Relaxed structures: Rb2PdCl6

In Rb2PdCl6, one Rb atom in 8 was replaced by K or Ba. All runs used one cell of 36 atoms, in which the atoms and the lattice relaxed.

K substituting for Rb in Rb2PdCl6 (Fm-3m), 1 in 8, relaxed in r2SCAN (VASP):
{"group": "P-43m", "cell": {"a": 9.917}, "sites": [["Cl", "12i", 0.0159, 0.2508, 0.7492], ["Cl", "12i", 0.2519, 0.2519, 0.514], ["K", "1b", 0.5, 0.5, 0.5], ["Pd", "4e", 0.2511, 0.2511, 0.7489], ["Rb", "1a", 0, 0, 0], ["Rb", "3c", 0, 0.5, 0.5], ["Rb", "3d", 0, 0, 0.5]]}

K substituting for Rb in Rb2PdCl6 (Fm-3m), 1 in 8, relaxed in PBEsol (Quantum ESPRESSO):
{"group": "P-43m", "cell": {"a": 9.819}, "sites": [["Cl", "12i", 0.0148, 0.2509, 0.7491], ["Cl", "12i", 0.2519, 0.2519, 0.5128], ["K", "1b", 0.5, 0.5, 0.5], ["Pd", "4e", 0.2511, 0.2511, 0.7489], ["Rb", "1a", 0, 0, 0], ["Rb", "3c", 0, 0.5, 0.5], ["Rb", "3d", 0, 0, 0.5]]}

Ba substituting for Rb in Rb2PdCl6 (Fm-3m), 1 in 8, spin-polarized, relaxed in r2SCAN (VASP):
{"group": "P-43m", "cell": {"a": 9.867}, "sites": [["Ba", "1b", 0.5, 0.5, 0.5], ["Cl", "12i", 0.0161, 0.2533, 0.7467], ["Cl", "12i", 0.2572, 0.2572, 0.5077], ["Pd", "4e", 0.2537, 0.2537, 0.7463], ["Rb", "1a", 0, 0, 0], ["Rb", "3c", 0, 0.5, 0.5], ["Rb", "3d", 0, 0, 0.5]]}

Ba substituting for Rb in Rb2PdCl6 (Fm-3m), 1 in 8, spin-polarized, relaxed in PBEsol (Quantum ESPRESSO):
{"group": "P-43m", "cell": {"a": 9.754}, "sites": [["Ba", "1b", 0.5, 0.5, 0.5], ["Cl", "12i", 0.015, 0.2535, 0.7465], ["Cl", "12i", 0.258, 0.258, 0.506], ["Pd", "4e", 0.2542, 0.2542, 0.7458], ["Rb", "1a", 0, 0, 0], ["Rb", "3c", 0, 0.5, 0.5], ["Rb", "3d", 0, 0, 0.5]]}
